Crystal record: Pb2MgSn2Te5 (R-3m)

This crystal was modelled from Pb2CdSn2S5 (R-3m; itself made from PbS by substitution) by replacing Cd by Mg, then replacing S by Te.

How was it computed?
The geometry is from r2SCAN (VASP, 450 eV cutoff) under symmetry constraints. Single-point runs followed with the hybrid HSE06 (VASP). Values from PBEsol (VASP) follow a separate relaxation.

Computing times, on virtual CPUs of a shared Intel Xeon server
Method | k-points | One run
r2SCAN (VASP) | 6×6×6 | 2.9 min on 4 CPUs
PBEsol (VASP) | 6×6×6 | 3.1 min on 2 CPUs
mBEEF (VASP) | 6×6×6 | 7.2 min on 2 CPUs
TPSS (VASP) | 6×6×6 | 10 min on 1 CPU
HSE06 (VASP) | 4×4×4 | 33 min on 16 CPUs
One run is the wall time to compute the 10-atom cell from scratch, at fixed geometry with those k-points, plus any analysis of its bands, orbitals and charges, which differs between methods.

Spin-orbit coupling is left out of the properties listed below, though the crystal holds Pb and Te.

Where are the atoms?
The crystal is trigonal (R-3m). Its primitive cell in extended XYZ format, in Å:
10
Lattice="-4.4987 0 0 -2.2493 -3.896 0 2.2493 1.2987 18.3982" pbc="T T T"
Te -4.499 -2.597 13.089
Te -2.249 -1.299 9.199
Te 0 0 5.309
Te -4.499 -2.597 1.595
Te 0 0 16.803
Mg 0 0 0
Sn -2.249 -1.299 14.909
Sn -2.249 -1.299 3.49
Pb 0 0 11.141
Pb -4.499 -2.597 7.257

What is known of its stability?
At 0 K, the machine-learned potential PET-OMat-S finds no imaginary vibration in a supercell of 40 atoms.

What does the calculation predict?
Property | Method and value
Band gap (eV) | r2SCAN gives 0.50, HSE06 gives 0.68, PBEsol gives 0.27
Formation energy (eV/atom) | r2SCAN gives −0.485, PBEsol gives −0.415
Volume per atom (Å³) | r2SCAN gives 32.25, PBEsol gives 31.07
Harmonic-mean electron mass (m_e) | r2SCAN gives 0.152
Harmonic-mean hole mass (m_e) | r2SCAN gives 0.12

In r2SCAN the gap is indirect; the valence edge is mainly Te p and Sn s; the conduction edge is mainly Sn p and Pb p.